Relaxed structures: GaAlP2

Films of GaAlP2 with (100) faces were cut to different thicknesses. Each has the bulk's composition, and bare surfaces. Indices refer to the conventional cell of the ordered crystal (P-4m2). On the cubic axes of the simpler crystal in which Al and Ga aren't told apart, (100) is of the type {110}. The in-plane lattice was held at the bulk's, and all atoms relaxed.

The (100) surface of GaAlP2 (P-4m2), 5.8 Å film, relaxed in PBE (VASP):
12
Lattice="10.9925 0 0 0 3.8963 0 0 0 16.8963" pbc="T T F"
P 2.738 1.948 6.29
P 8.26 1.948 6.316
Al 1.58 0 6.848
Ga 7.079 0 6.868
P 5.294 0 8.448
P 10.816 0 8.448
Ga 3.872 1.948 8.448
Al 9.406 1.948 8.448
Al 1.58 0 10.049
Ga 7.079 0 10.028
P 2.738 1.948 10.606
P 8.26 1.948 10.58

The (100) surface of GaAlP2 (P-4m2), 9.7 Å film, relaxed in PBE (VASP):
20
Lattice="10.9925 0 0 0 3.8963 0 0 0 20.7925" pbc="T T F"
P 2.792 1.948 6.3
P 8.291 1.948 6.322
Al 1.675 0 6.929
Ga 7.155 0 6.944
P 10.876 0 8.443
Ga 3.987 1.948 8.379
Al 9.498 1.948 8.377
P 5.369 0 8.459
Al 1.265 0 10.396
Ga 6.78 0 10.396
P 2.654 1.948 10.396
P 8.186 1.948 10.396
P 5.369 0 12.333
P 10.876 0 12.349
Ga 3.987 1.948 12.413
Al 9.498 1.948 12.416
Ga 7.155 0 13.849
Al 1.675 0 13.863
P 2.792 1.948 14.492
P 8.291 1.948 14.471

The (100) surface of GaAlP2 (P-4m2), 13.6 Å film, relaxed in PBE (VASP):
28
Lattice="10.9925 0 0 0 3.8963 0 0 0 24.6888" pbc="T T F"
P 2.813 1.948 6.295
P 8.319 1.948 6.319
Al 1.699 0 6.931
Ga 7.184 0 6.946
Ga 4.022 1.948 8.363
Al 9.534 1.948 8.368
P 5.4 0 8.465
P 10.909 0 8.457
Al 1.302 0 10.415
Ga 6.805 0 10.415
P 2.68 1.948 10.378
P 8.197 1.948 10.373
P 5.42 0 12.344
P 10.91 0 12.344
Ga 4.041 1.948 12.344
Al 9.536 1.948 12.344
Al 1.302 0 14.274
Ga 6.805 0 14.274
P 2.68 1.948 14.31
P 8.197 1.948 14.315
P 5.4 0 16.224
P 10.909 0 16.232
Ga 4.022 1.948 16.326
Al 9.534 1.948 16.321
Ga 7.184 0 17.743
Al 1.699 0 17.757
P 2.813 1.948 18.394
P 8.319 1.948 18.37

The (100) surface of GaAlP2 (P-4m2), 17.5 Å film, relaxed in PBE (VASP):
36
Lattice="10.9925 0 0 0 3.8963 0 0 0 28.5851" pbc="T T F"
P 2.828 1.948 6.294
P 8.335 1.948 6.317
Al 1.715 0 6.933
Ga 7.2 0 6.946
Ga 4.039 1.948 8.361
Al 9.55 1.948 8.366
P 5.417 0 8.467
P 10.925 0 8.459
Al 1.316 0 10.418
Ga 6.821 0 10.42
P 2.694 1.948 10.375
P 8.213 1.948 10.371
Ga 4.061 1.948 12.333
Al 9.558 1.948 12.336
P 5.437 0 12.351
P 10.931 0 12.354
Al 1.322 0 14.293
Ga 6.817 0 14.293
P 2.69 1.948 14.293
P 8.196 1.948 14.293
P 5.437 0 16.234
P 10.931 0 16.231
Al 9.558 1.948 16.249
Ga 4.061 1.948 16.252
Al 1.316 0 18.167
Ga 6.821 0 18.165
P 2.694 1.948 18.211
P 8.213 1.948 18.214
P 5.417 0 20.118
P 10.925 0 20.126
Ga 4.039 1.948 20.224
Al 9.55 1.948 20.219
Ga 7.2 0 21.639
Al 1.715 0 21.653
P 2.828 1.948 22.291
P 8.335 1.948 22.268
